Relaxed structures: Ti4BC

Hydrostatic pressure was applied to Ti4BC. The atoms and the lattice relaxed at each pressure.

Ti4BC (Imma), relaxed in r2SCAN (VASP):
{"group": "Imma", "cell": {"a": 6.137, "b": 6.237, "c": 8.768}, "sites": [["B", "4b", 0, 0, 0.5], ["C", "4d", 0.25, 0.25, 0.75], ["Ti", "8h", 0, 0.0158, 0.7478], ["Ti", "8i", 0.2466, 0.25, 0.5085]]}

Ti4BC (Imma), relaxed in PBEsol (VASP):
{"group": "Imma", "cell": {"a": 6.077, "b": 6.176, "c": 8.685}, "sites": [["B", "4b", 0, 0, 0.5], ["C", "4d", 0.25, 0.25, 0.75], ["Ti", "8h", 0, 0.0149, 0.7486], ["Ti", "8i", 0.2483, 0.25, 0.5081]]}

Ti4BC (Imma), at 4 GPa, relaxed in r2SCAN (VASP):
{"group": "Imma", "cell": {"a": 6.08, "b": 6.172, "c": 8.684}, "sites": [["B", "4b", 0, 0, 0.5], ["C", "4c", 0.25, 0.25, 0.25], ["Ti", "8h", 0, 0.0137, 0.2516], ["Ti", "8i", 0.2482, 0.25, 0.4926]]}

Ti4BC (Imma), at 4 GPa, relaxed in PBEsol (VASP):
{"group": "Imma", "cell": {"a": 6.022, "b": 6.11, "c": 8.605}, "sites": [["B", "4b", 0, 0, 0.5], ["C", "4d", 0.25, 0.25, 0.75], ["Ti", "8h", 0, 0.0127, 0.7492], ["Ti", "8i", 0.2499, 0.25, 0.993]]}

Ti4BC (Imma), at 8 GPa, relaxed in r2SCAN (VASP):
{"group": "Imma", "cell": {"a": 6.029, "b": 6.114, "c": 8.612}, "sites": [["B", "4b", 0, 0, 0.5], ["C", "4c", 0.25, 0.25, 0.25], ["Ti", "8h", 0, 0.0118, 0.251], ["Ti", "8i", 0.2498, 0.25, 0.4935]]}

Ti4BC (Imma), at 8 GPa, relaxed in PBEsol (VASP):
{"group": "Imma", "cell": {"a": 5.972, "b": 6.052, "c": 8.535}, "sites": [["B", "4b", 0, 0, 0.5], ["C", "4d", 0.25, 0.25, 0.75], ["Ti", "8h", 0, 0.0108, 0.7498], ["Ti", "8i", 0.2483, 0.25, 0.9939]]}

Ti4BC (Imma), at 16 GPa, relaxed in r2SCAN (VASP):
{"group": "Imma", "cell": {"a": 5.94, "b": 6.012, "c": 8.491}, "sites": [["B", "4b", 0, 0, 0.5], ["C", "4d", 0.25, 0.25, 0.75], ["Ti", "8h", 0, 0.0086, 0.7499], ["Ti", "8i", 0.2473, 0.25, 0.9949]]}

Ti4BC (Imma), at 16 GPa, relaxed in PBEsol (VASP):
{"group": "Imma", "cell": {"a": 5.885, "b": 5.95, "c": 8.416}, "sites": [["B", "4b", 0, 0, 0.5], ["C", "4d", 0.25, 0.25, 0.75], ["Ti", "8h", 0, 0.0075, 0.7506], ["Ti", "8i", 0.2453, 0.25, 0.9954]]}
